RbTl3Ga4Se4Te4 (C222)

This crystal was modelled from TlGaSeTe (Fmmm; itself made from InGaSe2 by substitution) by replacing 25% of the Tl by Rb in an ordered pattern.

How was it computed?
PBEsol: plane-wave DFT (VASP), gave the structure
HSE06@PBE: hybrid DFT (GPAW), at the PBEsol geometry
MACE-MPA-0: machine-learned potential, relaxed for itself

Computing times, on virtual CPUs of a shared server
Method | k-points | One run
PBEsol (VASP) | 4×3×3 | not given
rSCAN (VASP) | 4×3×3 | not given
HSE06@PBE (GPAW) | 2×2×2 | 2.8 min on 4 CPUs
MACE-MPA-0 | n/a | under 1 s on 1 CPU
One run is the wall time to compute the 16-atom cell from scratch, at fixed geometry with those k-points, plus any analysis of its bands, orbitals and charges, which differs between methods.

The HSE06@PBE k-mesh misses a band edge, which was reached by a step of 0.57 eV along the PBEsol bands. Spin-orbit coupling is left out of the properties listed below, though the crystal holds Te and Tl. In PBEsol, the conduction edge lies off the points of symmetry and was only roughly located, which at times puts the electron mass 10% or more off.

What does the calculation predict?
Band gap (eV): PBEsol gives 0.75, HSE06@PBE gives 1.25
Formation energy (eV/atom): PBEsol gives −0.508, MACE-MPA-0 gives −0.564
Volume per atom (Å³): PBEsol gives 28.17, MACE-MPA-0 gives 31.44
Harmonic-mean electron mass (m_e): PBEsol gives 0.166

In PBEsol the gap is indirect; the valence edge is mainly Te p and Tl s.

What is known of its stability?
At 0 K, MACE-MPA-0 finds it unstable, with imaginary vibration at the zone centre (down to 30i cm⁻¹).

Where are the atoms?
The crystal is orthorhombic (C222). Its primitive cell in extended XYZ format, in Å:
16
Lattice="-6.6758 0 0 0 5.8997 -5.7229 0 -5.8997 -5.7229" pbc="T T T"
Ga -4.927 0 0
Ga -1.573 0 -5.723
Ga -1.765 0 0
Ga -5.087 0 -5.723
Se -3.335 4.032 -5.711
Se -0.003 -1.867 -5.735
Se -3.335 -4.032 -5.735
Se -0.003 1.867 -5.711
Te -3.316 -0.032 -7.709
Te -0.021 0.032 -1.986
Te -3.316 0.032 -3.737
Te -0.021 -0.032 -9.46
Rb -5.007 -2.95 -2.861
Tl -1.669 2.95 -2.861
Tl -1.669 -2.95 -2.861
Tl -5.007 2.95 -2.861